Relaxed structures: MgVRu2

One point defect at a time was put into MgVRu2: V vacancy; Mg-on-V antisite; Ru vacancy. The perfect cell has 32 atoms. Its lattice was held, and the atoms relaxed.

MgVRu2 (P4/mmm), relaxed in PBEsol:
{"group": "P4/mmm", "cell": {"a": 2.981, "c": 6.261}, "sites": [["Mg", "1a", 0, 0, 0], ["Ru", "2h", 0.5, 0.5, 0.2742], ["V", "1b", 0, 0, 0.5]]}

MgVRu2 (P4/mmm), relaxed in r2SCAN+rVV10:
{"group": "P4/mmm", "cell": {"a": 2.989, "c": 6.242}, "sites": [["Mg", "1a", 0, 0, 0], ["Ru", "2h", 0.5, 0.5, 0.2727], ["V", "1b", 0, 0, 0.5]]}

A neutral V vacancy in MgVRu2 (P4/mmm), 32-atom cell, relaxed in r2SCAN:
{"group": "I4/mmm", "cell": {"a": 8.477, "c": 12.537}, "sites": [["Mg", "4d", 0, 0.5, 0.25], ["Mg", "4e", 0, 0, 0.2502], ["Mg", "8f", 0.25, 0.25, 0.25], ["Ru", "16n", 0, 0.2474, 0.1104], ["Ru", "16n", 0, 0.2498, 0.3873], ["V", "2b", 0, 0, 0.5], ["V", "4c", 0, 0.5, 0], ["V", "8h", 0.2454, 0.2454, 0]]}

A neutral V vacancy in MgVRu2 (P4/mmm), 32-atom cell, relaxed in PBEsol:
{"group": "I4/mmm", "cell": {"a": 8.43, "c": 12.521}, "sites": [["Mg", "4d", 0, 0.5, 0.25], ["Mg", "4e", 0, 0, 0.2501], ["Mg", "8f", 0.25, 0.25, 0.25], ["Ru", "16n", 0, 0.2471, 0.1101], ["Ru", "16n", 0, 0.2497, 0.3877], ["V", "2b", 0, 0, 0.5], ["V", "4c", 0, 0.5, 0], ["V", "8h", 0.2452, 0.2452, 0]]}

A neutral V vacancy in MgVRu2 (P4/mmm), 32-atom cell, relaxed in r2SCAN+rVV10:
{"group": "I4/mmm", "cell": {"a": 8.454, "c": 12.484}, "sites": [["Mg", "4d", 0, 0.5, 0.25], ["Mg", "4e", 0, 0, 0.2503], ["Mg", "8f", 0.25, 0.25, 0.25], ["Ru", "16n", 0, 0.247, 0.1107], ["Ru", "16n", 0, 0.2499, 0.3869], ["V", "2b", 0, 0, 0.5], ["V", "4c", 0, 0.5, 0], ["V", "8h", 0.2453, 0.2453, 0]]}

A neutral Mg-on-V antisite in MgVRu2 (P4/mmm), 32-atom cell, relaxed in r2SCAN:
{"group": "I4/mmm", "cell": {"a": 8.477, "c": 12.537}, "sites": [["Mg", "2a", 0, 0, 0], ["Mg", "4d", 0, 0.5, 0.25], ["Mg", "4e", 0, 0, 0.2469], ["Mg", "8f", 0.25, 0.25, 0.25], ["Ru", "16n", 0, 0.248, 0.3868], ["Ru", "16n", 0, 0.2576, 0.1148], ["V", "2b", 0, 0, 0.5], ["V", "4c", 0, 0.5, 0], ["V", "8h", 0.2472, 0.2472, 0]]}

A neutral Mg-on-V antisite in MgVRu2 (P4/mmm), 32-atom cell, relaxed in PBEsol:
{"group": "I4/mmm", "cell": {"a": 8.43, "c": 12.521}, "sites": [["Mg", "2a", 0, 0, 0], ["Mg", "4d", 0, 0.5, 0.25], ["Mg", "4e", 0, 0, 0.2467], ["Mg", "8f", 0.25, 0.25, 0.25], ["Ru", "16n", 0, 0.2479, 0.3871], ["Ru", "16n", 0, 0.258, 0.1145], ["V", "2b", 0, 0, 0.5], ["V", "4c", 0, 0.5, 0], ["V", "8h", 0.247, 0.247, 0]]}

A neutral Mg-on-V antisite in MgVRu2 (P4/mmm), 32-atom cell, relaxed in r2SCAN+rVV10:
{"group": "I4/mmm", "cell": {"a": 8.454, "c": 12.484}, "sites": [["Mg", "2a", 0, 0, 0], ["Mg", "4d", 0, 0.5, 0.25], ["Mg", "4e", 0, 0, 0.2469], ["Mg", "8f", 0.25, 0.25, 0.25], ["Ru", "16n", 0, 0.248, 0.3864], ["Ru", "16n", 0, 0.2574, 0.1152], ["V", "2b", 0, 0, 0.5], ["V", "4c", 0, 0.5, 0], ["V", "8h", 0.2472, 0.2472, 0]]}

A neutral Ru vacancy in MgVRu2 (P4/mmm), 32-atom cell, relaxed in r2SCAN:
{"group": "I4mm", "cell": {"a": 8.477, "c": 12.537}, "sites": [["Mg", "8d", 0, 0.2482, 0.0023], ["Mg", "8d", 0, 0.25, 0.4991], ["Ru", "2a", 0, 0, 0.3559], ["Ru", "2a", 0, 0, 0.6366], ["Ru", "2a", 0, 0, 0.8601], ["Ru", "4b", 0, 0.5, 0.1357], ["Ru", "4b", 0, 0.5, 0.3609], ["Ru", "8c", 0.2487, 0.2487, 0.8642], ["Ru", "8c", 0.2497, 0.2497, 0.1386], ["V", "8d", 0, 0.2491, 0.2501], ["V", "8d", 0, 0.251, 0.75]]}

A neutral Ru vacancy in MgVRu2 (P4/mmm), 32-atom cell, relaxed in PBEsol:
{"group": "I4mm", "cell": {"a": 8.43, "c": 12.521}, "sites": [["Mg", "8d", 0, 0.2467, 0.0029], ["Mg", "8d", 0, 0.2501, 0.499], ["Ru", "2a", 0, 0, 0.3556], ["Ru", "2a", 0, 0, 0.6362], ["Ru", "2a", 0, 0, 0.8594], ["Ru", "4b", 0, 0.5, 0.1358], ["Ru", "4b", 0, 0.5, 0.3607], ["Ru", "8c", 0.2488, 0.2488, 0.864], ["Ru", "8c", 0.2495, 0.2495, 0.639], ["V", "8d", 0, 0.2489, 0.2496], ["V", "8d", 0, 0.2507, 0.7501]]}

A neutral Ru vacancy in MgVRu2 (P4/mmm), 32-atom cell, relaxed in r2SCAN+rVV10:
{"group": "I4mm", "cell": {"a": 8.454, "c": 12.484}, "sites": [["Mg", "8d", 0, 0.2477, 0.0024], ["Mg", "8d", 0, 0.2499, 0.4992], ["Ru", "2a", 0, 0, 0.3564], ["Ru", "2a", 0, 0, 0.6363], ["Ru", "2a", 0, 0, 0.8603], ["Ru", "4b", 0, 0.5, 0.1352], ["Ru", "4b", 0, 0.5, 0.3614], ["Ru", "8c", 0.2487, 0.2487, 0.8646], ["Ru", "8c", 0.2496, 0.2496, 0.1381], ["V", "8d", 0, 0.249, 0.2501], ["V", "8d", 0, 0.2511, 0.7499]]}
